Relaxed structures: In4AlN2Sb3

In In4AlN2Sb3, one Sb atom in 9 (next to 4 In) was replaced by Ge, Se or Te. All runs used one cell of 30 atoms, in which the atoms and the lattice relaxed.

In4AlN2Sb3 (Cm), relaxed in PBE:
{"group": "Cm", "cell": {"a": 7.142, "b": 4.125, "c": 17.978, "beta": 97.6}, "sites": [["Al", "2a", 0.4999, 0.5, 0.9992], ["In", "2a", 0.0925, 0.5, 0.777], ["In", "2a", 0.2092, 0, 0.6274], ["In", "2a", 0.2932, 0.5, 0.3796], ["In", "2a", 0.41, 0, 0.231], ["N", "2a", 0.2496, 0, 0.7485], ["N", "2a", 0.4507, 0, 0.3521], ["Sb", "2a", 0.0496, 0, 0.1499], ["Sb", "2a", 0.147, 0.5, 0.9406], ["Sb", "2a", 0.3482, 0.5, 0.5447]]}

Ge substituting for Sb (next to 4 In) in In4AlN2Sb3 (Cm), 1 in 9, relaxed in PBE:
30
Lattice="6.135 -3.542 0.0007 6.1345 3.5411 0.0003 -2.0434 1.1798 17.7808" pbc="T T T"
Al 0 0 0.026
Al 4.09 -0.001 0.016
Al 8.18 0 0.016
Sb 2.047 -1.182 1.088
Sb 6.135 -1.178 1.089
Sb 4.087 2.359 1.089
In 2.059 -1.189 4.012
In 6.135 -1.166 4.012
In 4.077 2.353 4.011
N 4.095 -2.364 4.519
N 2.04 1.177 4.517
N 6.135 1.186 4.517
In 4.227 -2.44 6.686
In 1.91 1.105 6.683
In 6.133 1.335 6.683
Ge 0.004 -0.002 8.128
Sb 4.087 0 8.088
Sb 8.178 0.002 8.089
In 0.002 -0.001 10.858
In 4.091 -0.001 10.972
In 8.181 -0.002 10.972
N 2.053 -1.185 11.478
N 6.136 -1.175 11.478
N 4.085 2.357 11.478
In 2.03 -1.172 13.625
In 6.135 -1.206 13.625
In 4.111 2.373 13.625
Sb 4.077 -2.354 15.117
Sb 2.061 1.188 15.11
Sb 6.136 1.162 15.111

Se substituting for Sb (next to 4 In) in In4AlN2Sb3 (Cm), 1 in 9, relaxed in PBE:
30
Lattice="6.2096 -3.5851 0.0005 6.21 3.5858 0.0003 -2.0689 1.1945 17.5807" pbc="T T T"
Al -0.003 0.002 0.034
Al 4.141 0.002 0.019
Al 8.279 -0.001 0.019
Sb 2.075 -1.198 1.053
Sb 6.209 -1.188 1.06
Sb 4.133 2.387 1.06
In 2.028 -1.171 3.967
In 6.209 -1.242 3.97
In 4.181 2.415 3.97
N 4.201 -2.426 4.48
N 2.008 1.16 4.48
N 6.21 1.267 4.48
In 4.183 -2.415 6.642
In 2.027 1.169 6.641
In 6.211 1.246 6.642
Se 0 0 7.961
Sb 4.141 0 7.968
Sb 8.28 0 7.969
In 4.14 0 10.845
In 8.28 0.001 10.845
In 0 0 10.86
N 2.057 -1.187 11.328
N 6.209 -1.213 11.328
N 4.155 2.4 11.328
In 2.069 -1.195 13.486
In 6.209 -1.205 13.486
In 4.148 2.396 13.486
Sb 4.138 -2.389 14.926
Sb 2.077 1.196 14.915
Sb 6.212 1.189 14.915

Te substituting for Sb (next to 4 In) in In4AlN2Sb3 (Cm), 1 in 9, relaxed in PBE:
30
Lattice="6.2295 -3.5966 -0.0009 6.2302 3.5977 -0.0005 -2.0786 1.2001 17.7157" pbc="T T T"
Al -0.002 0.001 0.02
Al 4.154 0.001 0.017
Al 8.306 0 0.016
Sb 2.078 -1.2 1.041
Sb 6.23 -1.196 1.043
Sb 4.151 2.397 1.043
In 2.04 -1.178 3.951
In 6.229 -1.239 3.952
In 4.188 2.419 3.952
N 4.188 -2.418 4.46
N 2.041 1.179 4.461
N 6.229 1.24 4.46
In 4.098 -2.366 6.611
In 6.23 1.137 6.612
In 2.131 1.231 6.612
Sb 4.153 0 8.043
Sb 8.307 0.001 8.042
Te 0 0 8.057
In 4.151 0.002 10.979
In 8.304 0.002 10.978
In -0.002 0.001 11.07
N 2.066 -1.193 11.469
N 6.227 -1.206 11.468
N 4.159 2.404 11.469
In 2.087 -1.205 13.631
In 6.228 -1.185 13.63
In 4.141 2.393 13.631
Sb 4.161 -2.402 15.048
Sb 2.068 1.195 15.047
Sb 6.229 1.21 15.046
